Relaxed structures: Ti5WGe2Si2

Films of Ti5WGe2Si2 with (100) faces were cut to different thicknesses. Each has the bulk's composition, and bare surfaces. Indices refer to the conventional cell of the ordered crystal (Cmmm). The in-plane lattice was held at the bulk's, and all atoms relaxed.

Ti5WGe2Si2 (Cmmm), relaxed in r2SCAN+SOC:
{"group": "Cmmm", "cell": {"a": 3.562, "b": 4.356, "c": 19.702}, "sites": [["Ge", "4k", 0, 0, 0.0995], ["Si", "4k", 0, 0, 0.2951], ["Ti", "2b", 0, 0.5, 0], ["Ti", "4l", 0, 0.5, 0.1999], ["Ti", "4l", 0, 0.5, 0.39], ["W", "2d", 0, 0, 0.5]]}

The (100) surface of Ti5WGe2Si2 (Cmmm), 3.5 Å film, relaxed in r2SCAN:
20
Lattice="19.7202 0 0 0 4.3495 0 0 0 14.7635" pbc="T T F"
Ge 1.661 2.175 6.061
Ge 18.06 2.175 6.061
Ti 0 0 6.331
Ti 3.234 0 6.466
Ti 16.486 0 6.466
Ti 7.558 0 6.577
Ti 12.163 0 6.577
Si 5.435 2.175 6.7
Si 14.286 2.175 6.7
W 9.86 2.175 6.827
W 9.86 0 7.936
Si 5.435 0 8.064
Si 14.286 0 8.064
Ti 7.558 2.175 8.186
Ti 12.163 2.175 8.186
Ti 3.234 2.175 8.297
Ti 16.486 2.175 8.297
Ti 0 2.175 8.432
Ge 1.661 0 8.703
Ge 18.06 0 8.703

The (100) surface of Ti5WGe2Si2 (Cmmm), 3.5 Å film, relaxed in PBEsol:
20
Lattice="19.6355 0 0 0 4.3211 0 0 0 14.7635" pbc="T T F"
Ge 1.655 2.161 6.083
Ge 17.98 2.161 6.083
Ti 0 0 6.338
Ti 3.239 0 6.466
Ti 16.396 0 6.466
Ti 7.54 0 6.581
Ti 12.096 0 6.581
Si 5.414 2.161 6.694
Si 14.222 2.161 6.694
W 9.818 2.161 6.813
W 9.818 0 7.95
Si 5.414 0 8.069
Si 14.222 0 8.069
Ti 7.54 2.161 8.183
Ti 12.096 2.161 8.183
Ti 3.239 2.161 8.298
Ti 16.396 2.161 8.298
Ti 0 2.161 8.425
Ge 1.655 0 8.681
Ge 17.98 0 8.681

The (100) surface of Ti5WGe2Si2 (Cmmm), 3.5 Å film, relaxed in r2SCAN+SOC:
20
Lattice="19.7049 0 0 0 4.3553 0 0 0 14.7635" pbc="T T F"
Ge 1.657 2.178 6.059
Ge 18.048 2.178 6.059
Ti 0 0 6.331
Ti 3.227 0 6.47
Ti 16.478 0 6.47
Ti 7.558 0 6.577
Ti 12.147 0 6.577
Si 5.431 2.178 6.705
Si 14.274 2.178 6.705
W 9.852 2.178 6.822
W 9.852 0 7.941
Si 5.431 0 8.058
Si 14.274 0 8.058
Ti 7.558 2.178 8.187
Ti 12.147 2.178 8.187
Ti 3.227 2.178 8.294
Ti 16.478 2.178 8.294
Ti 0 2.178 8.432
Ge 1.657 0 8.705
Ge 18.048 0 8.705

The (100) surface of Ti5WGe2Si2 (Cmmm), 5.3 Å film, relaxed in r2SCAN:
30
Lattice="19.7202 0 0 0 4.3495 0 0 0 16.5269" pbc="T T F"
Ge 1.877 2.175 6.221
Ge 17.843 2.175 6.221
Ti 0 0 6.4
Ti 3.768 0 6.454
Ti 15.952 0 6.454
Si 5.642 2.175 6.455
Si 14.078 2.175 6.455
Ti 7.5 0 6.663
Ti 12.221 0 6.663
W 9.86 2.175 6.991
Ge 1.858 0 8.263
Si 5.544 0 8.263
W 9.86 0 8.263
Si 14.176 0 8.263
Ge 17.862 0 8.263
Ti 0 2.175 8.263
Ti 3.704 2.175 8.263
Ti 7.487 2.175 8.263
Ti 12.233 2.175 8.263
Ti 16.016 2.175 8.263
W 9.86 2.175 9.536
Ti 7.5 0 9.864
Ti 12.221 0 9.864
Ti 0 0 10.127
Ti 3.768 0 10.073
Ti 15.952 0 10.073
Si 5.642 2.175 10.072
Si 14.078 2.175 10.072
Ge 1.877 2.175 10.306
Ge 17.843 2.175 10.306

The (100) surface of Ti5WGe2Si2 (Cmmm), 5.3 Å film, relaxed in PBEsol:
30
Lattice="19.6355 0 0 0 4.3211 0 0 0 16.5269" pbc="T T F"
Ge 1.857 2.161 6.234
Ge 17.778 2.161 6.234
Ti 0 0 6.406
Ti 3.741 0 6.472
Ti 15.894 0 6.472
Si 5.596 2.161 6.491
Si 14.039 2.161 6.491
Ti 7.483 0 6.702
Ti 12.152 0 6.702
W 9.818 2.161 6.982
Ge 1.839 0 8.263
Si 5.517 0 8.263
W 9.818 0 8.263
Si 14.118 0 8.263
Ge 17.797 0 8.263
Ti 0 2.161 8.263
Ti 3.662 2.161 8.263
Ti 7.468 2.161 8.263
Ti 12.167 2.161 8.263
Ti 15.974 2.161 8.263
W 9.818 2.161 9.545
Ti 7.483 0 9.825
Ti 12.152 0 9.825
Si 5.596 2.161 10.036
Si 14.039 2.161 10.036
Ti 0 0 10.121
Ti 3.741 0 10.055
Ti 15.894 0 10.055
Ge 1.857 2.161 10.293
Ge 17.778 2.161 10.293

The (100) surface of Ti5WGe2Si2 (Cmmm), 5.3 Å film, relaxed in r2SCAN+SOC:
30
Lattice="19.7049 0 0 0 4.3553 0 0 0 16.5269" pbc="T T F"
Ge 1.877 2.178 6.226
Ge 17.828 2.178 6.226
Ti 0 0 6.404
Ti 3.769 0 6.455
Ti 15.935 0 6.455
Si 5.643 2.178 6.455
Si 14.062 2.178 6.455
Ti 7.511 0 6.66
Ti 12.193 0 6.66
W 9.852 2.178 6.985
Ge 1.86 0 8.263
Si 5.551 0 8.263
W 9.852 0 8.263
Si 14.154 0 8.263
Ge 17.845 0 8.263
Ti 0 2.178 8.263
Ti 3.709 2.178 8.263
Ti 7.486 2.178 8.263
Ti 12.218 2.178 8.263
Ti 15.996 2.178 8.263
W 9.852 2.178 9.542
Ti 7.511 0 9.866
Ti 12.193 0 9.866
Ti 0 0 10.123
Ti 3.769 0 10.072
Ti 15.935 0 10.072
Si 5.643 2.178 10.072
Si 14.062 2.178 10.072
Ge 1.877 2.178 10.301
Ge 17.828 2.178 10.301

The (100) surface of Ti5WGe2Si2 (Cmmm), 7.1 Å film, relaxed in r2SCAN:
40
Lattice="19.7202 0 0 0 4.3495 0 0 0 18.2904" pbc="T T F"
Ge 1.903 2.175 6.177
Ge 17.817 2.175 6.177
Ti 0 0 6.351
Ti 3.731 0 6.371
Ti 15.989 0 6.371
Si 5.712 2.175 6.442
Si 14.008 2.175 6.442
Ti 7.699 0 6.608
Ti 12.021 0 6.608
W 9.86 2.175 6.998
Si 5.634 0 8.082
Si 14.086 0 8.082
Ge 1.884 0 8.197
Ge 17.836 0 8.197
W 9.86 0 8.326
Ti 0 2.175 8.253
Ti 3.819 2.175 8.276
Ti 7.51 2.175 8.307
Ti 12.211 2.175 8.307
Ti 15.901 2.175 8.276
Ti 0 0 10.037
Ti 3.819 0 10.015
Ti 7.51 0 9.984
Ti 12.211 0 9.984
Ti 15.901 0 10.015
W 9.86 2.175 9.964
Ge 1.884 2.175 10.094
Ge 17.836 2.175 10.094
Si 5.634 2.175 10.208
Si 14.086 2.175 10.208
W 9.86 0 11.292
Ti 7.699 2.175 11.682
Ti 12.021 2.175 11.682
Si 5.712 0 11.848
Si 14.008 0 11.848
Ti 0 2.175 11.939
Ti 3.731 2.175 11.92
Ti 15.989 2.175 11.92
Ge 1.903 0 12.114
Ge 17.817 0 12.114

The (100) surface of Ti5WGe2Si2 (Cmmm), 7.1 Å film, relaxed in PBEsol:
40
Lattice="19.6355 0 0 0 4.3211 0 0 0 18.2904" pbc="T T F"
Ge 1.903 2.161 6.237
Ge 17.733 2.161 6.237
Ti 0 0 6.378
Ti 3.779 0 6.41
Ti 15.857 0 6.41
Si 5.697 2.161 6.463
Si 13.939 2.161 6.463
Ti 7.661 0 6.628
Ti 11.974 0 6.628
W 9.818 2.161 6.98
Si 5.635 0 8.141
Si 14.001 0 8.141
Ge 1.881 0 8.187
Ge 17.755 0 8.187
W 9.818 0 8.321
Ti 0 2.161 8.273
Ti 3.8 2.161 8.296
Ti 7.523 2.161 8.317
Ti 12.113 2.161 8.317
Ti 15.835 2.161 8.296
Ti 0 0 10.017
Ti 3.8 0 9.995
Ti 7.523 0 9.974
Ti 12.113 0 9.974
Ti 15.835 0 9.995
W 9.818 2.161 9.969
Ge 1.881 2.161 10.103
Si 5.635 2.161 10.149
Si 14.001 2.161 10.149
Ge 17.755 2.161 10.103
W 9.818 0 11.31
Ti 7.661 2.161 11.662
Ti 11.974 2.161 11.662
Si 5.697 0 11.828
Si 13.939 0 11.828
Ti 0 2.161 11.913
Ti 3.779 2.161 11.88
Ti 15.857 2.161 11.88
Ge 1.903 0 12.053
Ge 17.733 0 12.053

The (100) surface of Ti5WGe2Si2 (Cmmm), 7.1 Å film, relaxed in r2SCAN+SOC:
40
Lattice="19.7049 0 0 0 4.3553 0 0 0 18.2904" pbc="T T F"
Ge 1.902 2.178 6.178
Ge 17.803 2.178 6.178
Ti 0 0 6.356
Ti 3.718 0 6.368
Ti 15.987 0 6.368
Si 5.708 2.178 6.44
Si 13.997 2.178 6.44
Ti 7.708 0 6.605
Ti 11.997 0 6.605
W 9.852 2.178 7.003
Si 5.632 0 8.068
Si 14.073 0 8.068
Ge 1.885 0 8.201
Ge 17.82 0 8.201
W 9.852 0 8.335
Ti 0 2.178 8.254
Ti 3.824 2.178 8.276
Ti 7.497 2.178 8.307
Ti 12.208 2.178 8.307
Ti 15.881 2.178 8.276
Ti 0 0 10.037
Ti 3.824 0 10.015
Ti 7.497 0 9.984
Ti 12.208 0 9.984
Ti 15.881 0 10.015
W 9.852 2.178 9.955
Ge 1.885 2.178 10.089
Ge 17.82 2.178 10.089
Si 5.632 2.178 10.222
Si 14.073 2.178 10.222
W 9.852 0 11.287
Ti 7.708 2.178 11.686
Ti 11.997 2.178 11.686
Si 5.708 0 11.85
Si 13.997 0 11.85
Ti 0 2.178 11.934
Ti 3.718 2.178 11.923
Ti 15.987 2.178 11.923
Ge 1.902 0 12.112
Ge 17.803 0 12.112
